Relaxed structures: ZrNi3Ge2Si2

One point defect at a time was put into ZrNi3Ge2Si2: Si vacancy (10-fold site); Ge vacancy (10-fold site); Ni-on-Zr antisite. The perfect cell has 32 atoms. Its lattice was held, and the atoms relaxed.

ZrNi3Ge2Si2 (Pm), relaxed in PBEsol:
{"group": "Pm", "cell": {"a": 4.844, "b": 3.806, "c": 6.086, "beta": 98.42}, "sites": [["Ge", "1a", 0.7144, 0, 0.2432], ["Ge", "1a", 0.7145, 0, 0.7794], ["Ni", "1a", 0.2125, 0, 0.9744], ["Ni", "1b", 0.727, 0.5, 0.4881], ["Ni", "1b", 0.9056, 0.5, 0.0981], ["Si", "1b", 0.1096, 0.5, 0.7648], ["Si", "1b", 0.3785, 0.5, 0.1752], ["Zr", "1a", 0.238, 0, 0.4768]]}

A neutral Ge vacancy (10-fold site) in ZrNi3Ge2Si2 (Pm), 32-atom cell, relaxed in PBEsol:
31
Lattice="0 7.6116 0 -5.6441 3.8058 -4.4738 -6.508 0 5.1753" pbc="T T T"
Ge -6.396 7.612 -3.093
Ge -4.591 3.806 -3.034
Si -6.975 5.723 -1.456
Si -6.975 9.5 -1.456
Zr -2.78 7.612 -0.983
Zr -2.674 3.806 -0.876
Ni -5.791 3.806 -0.798
Zr -8.87 7.612 -0.784
Ni -5.801 7.612 -0.739
Zr -8.929 3.806 -0.554
Si -4.613 1.872 -0.258
Si -4.613 5.74 -0.258
Si -10.689 5.784 0.263
Si -10.689 9.439 0.263
Ni -0.656 1.657 0.501
Ni -0.656 5.955 0.501
Ni -6.846 5.926 0.831
Ni -6.846 9.297 0.831
Ni -2.946 2.167 1.372
Ni -2.946 5.444 1.372
Ge -4.685 3.806 1.475
Ge -2.066 7.612 1.518
Ge -8.443 7.612 1.749
Ge -7.215 3.806 1.801
Ge -5.283 7.612 1.824
Ni -9.115 2.317 1.904
Ni -9.115 5.294 1.904
Si -7.326 1.819 3.349
Si -7.326 5.792 3.349
Ni -6.16 7.612 4.102
Ni -6.346 3.806 4.254

A neutral Ni-on-Zr antisite in ZrNi3Ge2Si2 (Pm), 32-atom cell, relaxed in PBEsol:
32
Lattice="0 7.6116 0 -5.6441 3.8058 -4.4738 -6.508 0 5.1753" pbc="T T T"
Ni -6.141 5.708 -3.908
Ni -6.141 9.516 -3.908
Ge -4.505 7.612 -3.337
Ge -4.674 3.806 -3
Ge -7.355 7.612 -2.986
Si -6.813 5.519 -1.621
Si -6.813 9.704 -1.621
Ni -3.344 7.612 -1.416
Zr -2.71 3.806 -0.969
Ni -5.84 7.612 -1.038
Ni -5.583 3.806 -0.649
Zr -8.672 3.806 -0.452
Zr -8.702 7.612 -0.528
Si -4.457 1.733 -0.23
Si -4.457 5.878 -0.23
Si -10.6 5.71 0.082
Si -10.6 9.513 0.082
Ni -6.641 5.678 0.629
Ni -6.641 9.546 0.629
Ge -2.136 7.612 0.74
Ni -3.233 1.898 1.744
Ni -3.233 5.714 1.744
Ni -8.95 5.85 1.769
Ge -7.281 7.612 1.832
Ni -8.95 9.374 1.769
Ge -4.954 3.806 1.854
Ge -7.552 3.806 2.019
Ge -4.79 7.612 1.959
Si -8 1.443 3.791
Si -8 6.169 3.791
Ni -6.188 3.806 4.064
Ni -6.121 7.612 4.147

A neutral Ni-on-Zr antisite in ZrNi3Ge2Si2 (Pm), 32-atom cell, relaxed in r2SCAN:
32
Lattice="0 7.558 0 -5.4994 3.779 -4.4558 -6.6914 0 5.5963" pbc="T T T"
Ni -6.014 5.768 -3.758
Ni -6.014 9.348 -3.758
Ge -4.245 7.558 -3.358
Ge -4.662 3.779 -3.023
Si -6.912 5.551 -1.421
Ni -5.709 7.558 -1.398
Si -6.912 9.566 -1.421
Ni -3.228 7.558 -1.32
Zr -2.685 3.779 -1.025
Ni -5.605 3.779 -0.716
Si -4.462 1.705 -0.276
Si -4.462 5.853 -0.276
Zr -8.644 7.558 -0.227
Zr -8.614 3.779 -0.131
Si -10.581 5.682 0.564
Si -10.581 9.434 0.564
Ni -6.387 1.888 0.92
Ni -6.387 5.67 0.92
Ge -2.21 7.558 0.903
Ge -2.04 3.779 1.54
Ni -3.595 1.902 1.898
Ni -3.595 5.656 1.898
Ni -8.917 5.842 2.186
Ni -8.917 9.274 2.186
Ge -5.177 3.779 2.275
Ge -7.321 7.558 2.252
Ge -4.922 7.558 2.278
Ge -7.661 3.779 2.4
Si -8.038 1.431 4.281
Si -8.038 6.127 4.281
Ni -6.332 3.779 4.466
Ni -6.186 7.558 4.545
